Y4Sc3GaC4O4 (Pm)

This crystal was modelled from YAlCO (R-3m) by replacing Al by Sc, then replacing 25% of the Sc by Ga in an ordered pattern.

The geometry is from r2SCAN (VASP, 520 eV cutoff) under symmetry constraints. Single-point runs followed with the hybrid HSE06 (VASP). Values from PBEsol (VASP) follow a separate relaxation.

Computing times, on virtual CPUs of a shared Intel Xeon server
Method | k-points | One run
r2SCAN (VASP) | 7×4×2 | 4 min on 6 CPUs
PBEsol (VASP) | 7×4×2 | 4.1 min on 2 CPUs
HSE06 (VASP) | 4×2×1 | 4.9 min on 16 CPUs
One run is the wall time to compute the 16-atom cell from scratch, at fixed geometry with those k-points, plus any analysis of its bands, orbitals and charges, which differs between methods.

The formation energy's elemental references include diamond-cubic C.

The crystal is monoclinic (Pm). Its primitive cell in POSCAR format:
Y4Sc3GaC4O4
1.0
-3.5323 0 0
0 -6.0946 -0.0135
0 2.0568 11.1903
C O Ga Sc Y
4 4 1 3 4
Direct
0 0.8801 0.6402
0.5 0.3789 0.6361
0 0.1152 0.3561
0.5 0.6166 0.3487
0 0.7127 0.1061
0.5 0.1921 0.0892
0 0.3137 0.9112
0.5 0.7958 0.9081
0 0.7641 0.2882
0.5 0.2456 0.2693
0 0.246 0.7251
0.5 0.7383 0.7232
0 0.9992 0.9961
0.5 0.5111 0.014
0.5 0.995 0.4954
0 0.4957 0.4929

At 0 K, the machine-learned potential SevenNet-0 finds no imaginary vibration in a supercell of 64 atoms. Its r2SCAN energy of mixing from YScCO and YGaCO in the R-3m structure is +15 meV/atom.

Method | Band gap (eV) | Formation energy (eV/atom) | Volume per atom (Å³) | Harmonic-mean electron mass (m_e)
r2SCAN | 0.82 | −1.927 | 15.05 | 0.487
HSE06 | 1.30 | n/a | n/a | n/a
PBEsol | 0.44 | −1.732 | 14.71 | 0.379

In r2SCAN the gap is direct in this ordered cell; the valence edge is mainly C p and Sc d; the conduction edge is mainly Y d and Sc d.